Relaxed structures: CaIrGaAl

In CaIrGaAl, every Al atom was replaced by Mg, Si or Zn. Each began in the structure of CaIrGaAl, and the atoms and the lattice relaxed within its symmetry.

CaIrGaAl (R3m), relaxed in optB88-vdW (SIESTA):
{"group": "R3m", "cell": {"a": 4.332, "c": 15.46}, "sites": [["Al", "3a", 0, 0, 0.538], ["Ca", "3a", 0, 0, 0.9999], ["Ga", "3a", 0, 0, 0.7964], ["Ir", "3a", 0, 0, 0.1916]]}

CaIrGaMg (R3m), relaxed in PBEsol (our DFT code):
{"group": "R3m", "cell": {"a": 4.436, "c": 15.323}, "sites": [["Ca", "3a", 0, 0, 0.997], ["Ga", "3a", 0, 0, 0.1938], ["Ir", "3a", 0, 0, 0.8136], ["Mg", "3a", 0, 0, 0.4697]]}

CaIrGaMg (R3m), relaxed in optB88-vdW (SIESTA):
{"group": "R3m", "cell": {"a": 4.488, "c": 15.181}, "sites": [["Ca", "3a", 0, 0, 0.0025], ["Ga", "3a", 0, 0, 0.8004], ["Ir", "3a", 0, 0, 0.1917], ["Mg", "3a", 0, 0, 0.5313]]}

CaIrGaSi (R3m), relaxed in PBEsol (our DFT code):
{"group": "R3m", "cell": {"a": 4.117, "c": 15.737}, "sites": [["Ca", "3a", 0, 0, 0.9973], ["Ga", "3a", 0, 0, 0.7912], ["Ir", "3a", 0, 0, 0.191], ["Si", "3a", 0, 0, 0.5464]]}

CaIrGaSi (R3m), relaxed in optB88-vdW (SIESTA):
{"group": "R3m", "cell": {"a": 4.182, "c": 15.831}, "sites": [["Ca", "3a", 0, 0, 0.9974], ["Ga", "3a", 0, 0, 0.7872], ["Ir", "3a", 0, 0, 0.1926], ["Si", "3a", 0, 0, 0.5487]]}

CaIrGaZn (R3m), relaxed in PBEsol (our DFT code):
{"group": "R3m", "cell": {"a": 4.269, "c": 15.448}, "sites": [["Ca", "3a", 0, 0, 0.0024], ["Ga", "3a", 0, 0, 0.1975], ["Ir", "3a", 0, 0, 0.8154], ["Zn", "3a", 0, 0, 0.4588]]}

CaIrGaZn (R3m), relaxed in optB88-vdW (SIESTA):
{"group": "R3m", "cell": {"a": 4.329, "c": 15.401}, "sites": [["Ca", "3a", 0, 0, 0.0029], ["Ga", "3a", 0, 0, 0.2036], ["Ir", "3a", 0, 0, 0.8126], ["Zn", "3a", 0, 0, 0.455]]}

CaIrGaSi (R3m), held on the lattice of CaIrGaAl, relaxed in r2SCAN (our DFT code):
{"group": "R3m", "cell": {"a": 4.291, "c": 15.732}, "sites": [["Ca", "3a", 0, 0, 0.9972], ["Ga", "3a", 0, 0, 0.797], ["Ir", "3a", 0, 0, 0.1892], ["Si", "3a", 0, 0, 0.5424]]}

CaIrGaSi (R3m), held on the lattice of CaIrGaAl, relaxed in PBEsol (our DFT code):
{"group": "R3m", "cell": {"a": 4.278, "c": 15.497}, "sites": [["Ca", "3a", 0, 0, 0.0029], ["Ga", "3a", 0, 0, 0.2045], ["Ir", "3a", 0, 0, 0.8102], ["Si", "3a", 0, 0, 0.4565]]}

CaIrGaSi (R3m), held on the lattice of CaIrGaAl, relaxed in optB88-vdW (SIESTA):
{"group": "R3m", "cell": {"a": 4.332, "c": 15.461}, "sites": [["Ca", "3a", 0, 0, 0.9969], ["Ga", "3a", 0, 0, 0.7893], ["Ir", "3a", 0, 0, 0.1922], ["Si", "3a", 0, 0, 0.5474]]}
